Crystal record: HgMn4V3O12 (R-3)

The starting structure is that of Mn7CdO12 (R-3), with the Mn on one of its sites replaced by V, and Cd replaced by Hg.

VASP relaxed the atoms and the lattice in PBE+U, with PBE PAW potentials (O, V_pv, Mn_pv, Hg), a 520 eV cutoff, Gaussian smearing of 0.05 eV, U = 3.25 eV on V d, U = 3.9 eV on Mn d and 4×4×4 k-points along the computed cell's own vectors. r2SCAN was run once at that geometry, with no U, from the same starting spins. The spins are collinear and spin–orbit coupling is left out, so no moment has an orbital part. An atom's moment is the part within a sphere round it, so the atoms' moments needn't add up to the cell's. In a test, such moments on V to Ni lay typically 0.2 to 0.4 μB from measured ordered moments. In a test, a search of spin orders like the one below ended with antiparallel spins for three in four known antiferromagnets, and with parallel ones for seven in eight ferromagnets.

Computing times, on virtual CPUs of a shared Intel Xeon server
Method | k-points | Work | Runs | Total CPU time
PBE+U (VASP) | 4×4×4 | 1 cell of 20 atoms, relaxed | 6 | 2.9 h
r2SCAN (VASP) | 4×4×4 | 1 cell of 20 atoms, fixed geometry | 1 | 41 min
A total includes any relaxation, mostly from another method's geometry, and further runs for band edges, spin states, other properties or references, whose cells and meshes can differ.

In a metal, r2SCAN tends to overstate moments. The PBE+U formation energy is against the pure elements, each relaxed by the same method but with no U on V or Mn. It includes the fitted corrections of Wang et al. (2021) that the Materials Project uses: −0.687 eV for each O, −1.700 eV for each V and −1.668 eV for each Mn. In a test on known compounds, such values lay typically 0.05 eV per atom from measured enthalpies, and over 0.18 in one case of ten. It doesn't show whether the crystal is stable against other compounds.

The crystal is trigonal, R-3 (No. 148, hexagonal axes), with a = 10.843 Å, c = 6.397 Å. These and the sites are of the conventional cell, and the computed one has 20 atoms.

Element | Site | Position | Spin moment in PBE+U (μB) | Spin moment in r2SCAN (μB)
O | 18f | 0.0401, 0.2507, 0.0923 | −0.05 | −0.02
O | 18f | 0.1890, 0.1622, 0.3388 | −0.06 | −0.02
V | 9d | 0, 1/2, 1/2 | 1.30 | 1.30
Mn | 9e | 0, 1/2, 0 | 4.09 | 3.95
Mn | 3b | 0, 0, 1/2 | 4.53 | 4.37
Hg | 3a | 0, 0, 0 | 0.07 | 0.11

Net spin moment of the 20-atom cell: PBE+U gives 20.97 μB, r2SCAN gives 20.97 μB
Formation energy: PBE+U gives −2.045 eV/atom
Volume: PBE+U gives 10.86 Å³ per atom

In PBE+U the state given has parallel spins, and no gap or one of under 0.1 eV. Its spins started with sizes of 3 μB on V and 5 μB on Mn. The crystal was first relaxed from a start with parallel spins, and two other patterns of signs were then tried at that geometry. The first state is the one given. The nearest other had antiparallel spins that don't cancel, with a net moment of 8.42 μB for this cell, and lay 52 meV per atom of Mn or V above it. An order that wasn't tried may lie lower. The relaxation kept the symmetry of the atoms and their starting spins. Any distortions of under 0.02 Å were then averaged out.